Relaxed structures: Al2PSb

In Al2PSb at 2 GPa, every P atom was replaced by N or As. Each began in the structure of Al2PSb, and the atoms and the lattice relaxed at 2 GPa within its symmetry.

Al2AsSb (R3m), at 2 GPa, relaxed in PBEsol (VASP):
{"group": "R3m", "cell": {"a": 4.145, "c": 20.372}, "sites": [["Al", "3a", 0, 0, 0.0055], ["Al", "3a", 0, 0, 0.4942], ["As", "3a", 0, 0, 0.3743], ["Sb", "3a", 0, 0, 0.8761]]}
